Relaxed structures: Cd3SeTe2

In Cd3SeTe2, one Te atom in 12 (site 3 of 4) was replaced by As or Bi. All runs used one cell of 36 atoms, in which the atoms and the lattice relaxed.

As substituting for Te (site 3 of 4) in Cd3SeTe2 (P3m1), 1 in 12, relaxed in PBEsol (VASP):
{"group": "P31m", "cell": {"a": 7.726, "c": 22.111}, "sites": [["As", "1a", 0, 0, 0.7797], ["Cd", "1a", 0, 0, 0.3478], ["Cd", "1a", 0, 0, 0.6624], ["Cd", "1a", 0, 0, 0.9999], ["Cd", "2b", "1/3", "2/3", 0.3483], ["Cd", "2b", "1/3", "2/3", 0.6552], ["Cd", "2b", "1/3", "2/3", 0.9979], ["Cd", "3c", 0, 0.6655, 0.1736], ["Cd", "3c", 0, 0.6672, 0.5024], ["Cd", "3c", 0, 0.6908, 0.8227], ["Se", "1a", 0, 0, 0.4663], ["Se", "2b", "1/3", "2/3", 0.4668], ["Se", "3c", 0, 0.6679, 0.6213], ["Te", "1a", 0, 0, 0.1268], ["Te", "2b", "1/3", "2/3", 0.1254], ["Te", "2b", "1/3", "2/3", 0.783], ["Te", "3c", 0, 0.6662, 0.2999], ["Te", "3c", 0, 0.668, 0.9514]]}

Bi substituting for Te (site 3 of 4) in Cd3SeTe2 (P3m1), 1 in 12, spin-polarized, relaxed in PBEsol (VASP):
{"group": "P31m", "cell": {"a": 7.767, "c": 22.226}, "sites": [["Bi", "1a", 0, 0, 0.7779], ["Cd", "1a", 0, 0, 0.348], ["Cd", "1a", 0, 0, 0.6508], ["Cd", "1a", 0, 0, 0.9999], ["Cd", "2b", "1/3", "2/3", 0.0033], ["Cd", "2b", "1/3", "2/3", 0.3456], ["Cd", "2b", "1/3", "2/3", 0.6524], ["Cd", "3c", 0, 0.6644, 0.4988], ["Cd", "3c", 0, 0.6678, 0.8296], ["Cd", "3c", 0, 0.6689, 0.1743], ["Se", "1a", 0, 0, 0.4665], ["Se", "2b", "1/3", "2/3", 0.4643], ["Se", "3c", 0, 0.6636, 0.6178], ["Te", "1a", 0, 0, 0.1264], ["Te", "2b", "1/3", "2/3", 0.129], ["Te", "2b", "1/3", "2/3", 0.7809], ["Te", "3c", 0, 0.6639, 0.9557], ["Te", "3c", 0, 0.6682, 0.3003]]}
